Relaxed structures: SiO2

A uniaxial stress strained SiO2 along [0001]. Positive strain is tensile. The atoms and the rest of the lattice relaxed, so that the only stress is the imposed one.

SiO2 (P6222), -2.4% uniaxial strain along [0001], relaxed in HSE06:
{"group": "P6_222", "cell": {"a": 5.113, "c": 5.409}, "sites": [["O", "6j", 0.2089, 0.4178, 0.5], ["Si", "3c", 0, 0.5, "2/3"]]}

SiO2 (P6222), -2.4% uniaxial strain along [0001], relaxed in PBEsol:
{"group": "P6_222", "cell": {"a": 5.131, "c": 5.426}, "sites": [["O", "6j", 0.2078, 0.4156, 0.5], ["Si", "3c", 0, 0.5, "2/3"]]}

SiO2 (P6222), -2.4% uniaxial strain along [0001], relaxed in r2SCAN:
{"group": "P6_222", "cell": {"a": 5.11, "c": 5.408}, "sites": [["O", "6j", 0.2083, 0.4166, 0.5], ["Si", "3c", 0, 0.5, "2/3"]]}

SiO2 (P6222), -1.2% uniaxial strain along [0001], relaxed in HSE06:
{"group": "P6_222", "cell": {"a": 5.088, "c": 5.476}, "sites": [["O", "6j", 0.2089, 0.4178, 0.5], ["Si", "3c", 0, 0.5, "2/3"]]}

SiO2 (P6222), -1.2% uniaxial strain along [0001], relaxed in PBEsol:
{"group": "P6_222", "cell": {"a": 5.105, "c": 5.492}, "sites": [["O", "6j", 0.2078, 0.4155, 0.5], ["Si", "3c", 0, 0.5, "2/3"]]}

SiO2 (P6222), -1.2% uniaxial strain along [0001], relaxed in r2SCAN:
{"group": "P6_222", "cell": {"a": 5.085, "c": 5.474}, "sites": [["O", "6j", 0.2083, 0.4166, 0.5], ["Si", "3c", 0, 0.5, "2/3"]]}

SiO2 (P6222), +1.2% uniaxial strain along [0001], relaxed in HSE06:
{"group": "P6_222", "cell": {"a": 5.039, "c": 5.609}, "sites": [["O", "6j", 0.2089, 0.4178, 0.5], ["Si", "3c", 0, 0.5, "2/3"]]}

SiO2 (P6222), +1.2% uniaxial strain along [0001], relaxed in PBEsol:
{"group": "P6_222", "cell": {"a": 5.055, "c": 5.626}, "sites": [["O", "6j", 0.2077, 0.4154, 0.5], ["Si", "3c", 0, 0.5, "2/3"]]}

SiO2 (P6222), +1.2% uniaxial strain along [0001], relaxed in r2SCAN:
{"group": "P6_222", "cell": {"a": 5.034, "c": 5.607}, "sites": [["O", "6j", 0.2082, 0.4164, 0.5], ["Si", "3c", 0, 0.5, "2/3"]]}

SiO2 (P6222), +2.4% uniaxial strain along [0001], relaxed in HSE06:
{"group": "P6_222", "cell": {"a": 5.014, "c": 5.675}, "sites": [["O", "6j", 0.2089, 0.4178, 0.5], ["Si", "3c", 0, 0.5, "2/3"]]}

SiO2 (P6222), +2.4% uniaxial strain along [0001], relaxed in PBEsol:
{"group": "P6_222", "cell": {"a": 5.03, "c": 5.692}, "sites": [["O", "6j", 0.2077, 0.4154, 0.5], ["Si", "3c", 0, 0.5, "2/3"]]}

SiO2 (P6222), +2.4% uniaxial strain along [0001], relaxed in r2SCAN:
{"group": "P6_222", "cell": {"a": 5.009, "c": 5.674}, "sites": [["O", "6j", 0.2082, 0.4163, 0.5], ["Si", "3c", 0, 0.5, "2/3"]]}

SiO2 (P6222), +2.4% uniaxial strain along [0001], other dimensions held, relaxed in HSE06:
{"group": "P6_222", "cell": {"a": 5.064, "c": 5.675}, "sites": [["O", "6j", 0.2106, 0.4211, 0.5], ["Si", "3c", 0, 0.5, "2/3"]]}

SiO2 (P6222), +2.4% uniaxial strain along [0001], other dimensions held, relaxed in PBEsol:
{"group": "P6_222", "cell": {"a": 5.08, "c": 5.692}, "sites": [["O", "6j", 0.2095, 0.419, 0.5], ["Si", "3c", 0, 0.5, "2/3"]]}

SiO2 (P6222), +2.4% uniaxial strain along [0001], other dimensions held, relaxed in r2SCAN:
{"group": "P6_222", "cell": {"a": 5.059, "c": 5.674}, "sites": [["O", "6j", 0.2099, 0.4198, 0.5], ["Si", "3c", 0, 0.5, "2/3"]]}
